Relaxed structures: HfO2

Hydrostatic pressure was applied to HfO2. The atoms and the lattice relaxed at each pressure.

HfO2 (P21/c), relaxed in WC (SIESTA):
{"group": "P2_1/c", "cell": {"a": 5.09, "b": 5.171, "c": 5.257, "beta": 99.45}, "sites": [["Hf", "4e", 0.2769, 0.0422, 0.2083], ["O", "4e", 0.0724, 0.1612, 0.84], ["O", "4e", 0.4471, 0.7418, 0.981]]}

HfO2 (P21/c), at 3 GPa, relaxed in PBEsol (VASP):
{"group": "P2_1/c", "cell": {"a": 5.041, "b": 5.154, "c": 5.195, "beta": 99.34}, "sites": [["Hf", "4e", 0.2778, 0.0422, 0.2079], ["O", "4e", 0.0763, 0.1531, 0.8324], ["O", "4e", 0.4453, 0.7407, 0.9828]]}

HfO2 (P21/c), at 3 GPa, relaxed in WC (SIESTA):
{"group": "P2_1/c", "cell": {"a": 5.052, "b": 5.171, "c": 5.199, "beta": 99.13}, "sites": [["Hf", "4e", 0.2773, 0.0416, 0.2087], ["O", "4e", 0.0782, 0.1501, 0.8304], ["O", "4e", 0.4455, 0.7405, 0.9835]]}

HfO2 (P21/c), at 6 GPa, relaxed in PBEsol (VASP):
{"group": "P2_1/c", "cell": {"a": 5.003, "b": 5.153, "c": 5.138, "beta": 98.92}, "sites": [["Hf", "4e", 0.278, 0.0415, 0.2086], ["O", "4e", 0.0816, 0.1433, 0.8239], ["O", "4e", 0.4439, 0.7396, 0.9849]]}

HfO2 (P21/c), at 6 GPa, relaxed in WC (SIESTA):
{"group": "P2_1/c", "cell": {"a": 5.011, "b": 5.172, "c": 5.135, "beta": 98.58}, "sites": [["Hf", "4e", 0.2773, 0.0408, 0.2096], ["O", "4e", 0.0844, 0.1391, 0.8209], ["O", "4e", 0.4441, 0.7393, 0.9857]]}

HfO2 (P21/c), at 9 GPa, relaxed in PBEsol (VASP):
{"group": "P2_1/c", "cell": {"a": 4.966, "b": 5.152, "c": 5.081, "beta": 98.42}, "sites": [["Hf", "4e", 0.2778, 0.0408, 0.2096], ["O", "4e", 0.0868, 0.1344, 0.816], ["O", "4e", 0.4429, 0.7387, 0.9869]]}

HfO2 (P21/c), at 9 GPa, relaxed in WC (SIESTA):
{"group": "P2_1/c", "cell": {"a": 4.974, "b": 5.169, "c": 5.077, "beta": 98.04}, "sites": [["Hf", "4e", 0.277, 0.0399, 0.2107], ["O", "4e", 0.0894, 0.1307, 0.8132], ["O", "4e", 0.4433, 0.7385, 0.9877]]}
